Relaxed structures: LaAg2Al2

Hydrostatic pressure was applied to LaAg2Al2. The atoms and the lattice relaxed at each pressure.

LaAg2Al2 (I4/mmm), relaxed in PBEsol+SOC (our DFT code):
{"group": "I4/mmm", "cell": {"a": 4.481, "c": 10.395}, "sites": [["Ag", "4d", 0, 0.5, 0.25], ["Al", "4e", 0, 0, 0.3772], ["La", "2a", 0, 0, 0]]}

LaAg2Al2 (I4/mmm), relaxed in LAK (VASP):
{"group": "I4/mmm", "cell": {"a": 4.594, "c": 10.703}, "sites": [["Ag", "4d", 0, 0.5, 0.25], ["Al", "4e", 0, 0, 0.3811], ["La", "2a", 0, 0, 0]]}

LaAg2Al2 (I4/mmm), relaxed in OFR2 (VASP):
{"group": "I4/mmm", "cell": {"a": 4.485, "c": 10.434}, "sites": [["Ag", "4d", 0, 0.5, 0.25], ["Al", "4e", 0, 0, 0.3775], ["La", "2a", 0, 0, 0]]}

LaAg2Al2 (I4/mmm), relaxed in HSEsol (our DFT code):
{"group": "I4/mmm", "cell": {"a": 4.522, "c": 10.283}, "sites": [["Ag", "4d", 0, 0.5, 0.25], ["Al", "4e", 0, 0, 0.3763], ["La", "2a", 0, 0, 0]]}

LaAg2Al2 (I4/mmm), at 1.5 GPa, relaxed in r2SCAN (our DFT code):
{"group": "I4/mmm", "cell": {"a": 4.504, "c": 10.417}, "sites": [["Ag", "4d", 0, 0.5, 0.25], ["Al", "4e", 0, 0, 0.3777], ["La", "2a", 0, 0, 0]]}

LaAg2Al2 (I4/mmm), at 1.5 GPa, relaxed in PBEsol (VASP):
{"group": "I4/mmm", "cell": {"a": 4.455, "c": 10.343}, "sites": [["Ag", "4d", 0, 0.5, 0.25], ["Al", "4e", 0, 0, 0.3775], ["La", "2a", 0, 0, 0]]}

LaAg2Al2 (I4/mmm), at 1.5 GPa, relaxed in LAK (VASP):
{"group": "I4/mmm", "cell": {"a": 4.561, "c": 10.641}, "sites": [["Ag", "4d", 0, 0.5, 0.25], ["Al", "4e", 0, 0, 0.3812], ["La", "2a", 0, 0, 0]]}

LaAg2Al2 (I4/mmm), at 1.5 GPa, relaxed in OFR2 (VASP):
{"group": "I4/mmm", "cell": {"a": 4.457, "c": 10.385}, "sites": [["Ag", "4d", 0, 0.5, 0.25], ["Al", "4e", 0, 0, 0.3779], ["La", "2a", 0, 0, 0]]}

LaAg2Al2 (I4/mmm), at 1.5 GPa, relaxed in HSE06 (our DFT code):
{"group": "I4/mmm", "cell": {"a": 4.534, "c": 10.331}, "sites": [["Ag", "4d", 0, 0.5, 0.25], ["Al", "4e", 0, 0, 0.3773], ["La", "2a", 0, 0, 0]]}

LaAg2Al2 (I4/mmm), at 1.5 GPa, relaxed in HSEsol (our DFT code):
{"group": "I4/mmm", "cell": {"a": 4.495, "c": 10.228}, "sites": [["Ag", "4d", 0, 0.5, 0.25], ["Al", "4e", 0, 0, 0.3765], ["La", "2a", 0, 0, 0]]}

LaAg2Al2 (I4/mmm), at 3 GPa, relaxed in r2SCAN (our DFT code):
{"group": "I4/mmm", "cell": {"a": 4.476, "c": 10.371}, "sites": [["Ag", "4d", 0, 0.5, 0.25], ["Al", "4e", 0, 0, 0.3779], ["La", "2a", 0, 0, 0]]}

LaAg2Al2 (I4/mmm), at 3 GPa, relaxed in PBEsol (VASP):
{"group": "I4/mmm", "cell": {"a": 4.429, "c": 10.302}, "sites": [["Ag", "4d", 0, 0.5, 0.25], ["Al", "4e", 0, 0, 0.3778], ["La", "2a", 0, 0, 0]]}

LaAg2Al2 (I4/mmm), at 3 GPa, relaxed in LAK (VASP):
{"group": "I4/mmm", "cell": {"a": 4.532, "c": 10.584}, "sites": [["Ag", "4d", 0, 0.5, 0.25], ["Al", "4e", 0, 0, 0.3812], ["La", "2a", 0, 0, 0]]}

LaAg2Al2 (I4/mmm), at 3 GPa, relaxed in OFR2 (VASP):
{"group": "I4/mmm", "cell": {"a": 4.426, "c": 10.343}, "sites": [["Ag", "4d", 0, 0.5, 0.25], ["Al", "4e", 0, 0, 0.3783], ["La", "2a", 0, 0, 0]]}

LaAg2Al2 (I4/mmm), at 3 GPa, relaxed in HSE06 (our DFT code):
{"group": "I4/mmm", "cell": {"a": 4.508, "c": 10.276}, "sites": [["Ag", "4d", 0, 0.5, 0.25], ["Al", "4e", 0, 0, 0.3775], ["La", "2a", 0, 0, 0]]}

LaAg2Al2 (I4/mmm), at 3 GPa, relaxed in HSEsol (our DFT code):
{"group": "I4/mmm", "cell": {"a": 4.47, "c": 10.179}, "sites": [["Ag", "4d", 0, 0.5, 0.25], ["Al", "4e", 0, 0, 0.3767], ["La", "2a", 0, 0, 0]]}

LaAg2Al2 (I4/mmm), at 6 GPa, relaxed in r2SCAN (our DFT code):
{"group": "I4/mmm", "cell": {"a": 4.427, "c": 10.288}, "sites": [["Ag", "4d", 0, 0.5, 0.25], ["Al", "4e", 0, 0, 0.3784], ["La", "2a", 0, 0, 0]]}

LaAg2Al2 (I4/mmm), at 6 GPa, relaxed in PBEsol (VASP):
{"group": "I4/mmm", "cell": {"a": 4.38, "c": 10.229}, "sites": [["Ag", "4d", 0, 0.5, 0.25], ["Al", "4e", 0, 0, 0.3784], ["La", "2a", 0, 0, 0]]}

LaAg2Al2 (I4/mmm), at 6 GPa, relaxed in PBEsol+SOC (our DFT code):
{"group": "I4/mmm", "cell": {"a": 4.378, "c": 10.237}, "sites": [["Ag", "4d", 0, 0.5, 0.25], ["Al", "4e", 0, 0, 0.3784], ["La", "2a", 0, 0, 0]]}

LaAg2Al2 (I4/mmm), at 6 GPa, relaxed in LAK (VASP):
{"group": "I4/mmm", "cell": {"a": 4.479, "c": 10.482}, "sites": [["Ag", "4d", 0, 0.5, 0.25], ["Al", "4e", 0, 0, 0.3813], ["La", "2a", 0, 0, 0]]}

LaAg2Al2 (I4/mmm), at 6 GPa, relaxed in OFR2 (VASP):
{"group": "I4/mmm", "cell": {"a": 4.38, "c": 10.271}, "sites": [["Ag", "4d", 0, 0.5, 0.25], ["Al", "4e", 0, 0, 0.3788], ["La", "2a", 0, 0, 0]]}

LaAg2Al2 (I4/mmm), at 6 GPa, relaxed in HSE06 (our DFT code):
{"group": "I4/mmm", "cell": {"a": 4.46, "c": 10.178}, "sites": [["Ag", "4d", 0, 0.5, 0.25], ["Al", "4e", 0, 0, 0.3777], ["La", "2a", 0, 0, 0]]}

LaAg2Al2 (I4/mmm), at 6 GPa, relaxed in HSEsol (our DFT code):
{"group": "I4/mmm", "cell": {"a": 4.426, "c": 10.088}, "sites": [["Ag", "4d", 0, 0.5, 0.25], ["Al", "4e", 0, 0, 0.377], ["La", "2a", 0, 0, 0]]}

LaAg2Al2 (I4/mmm), at 6 GPa, relaxed in LDA (CP2K):
{"group": "I4/mmm", "cell": {"a": 4.353, "c": 10.136}, "sites": [["Ag", "4d", 0, 0.5, 0.25], ["Al", "4e", 0, 0, 0.3787], ["La", "2a", 0, 0, 0]]}
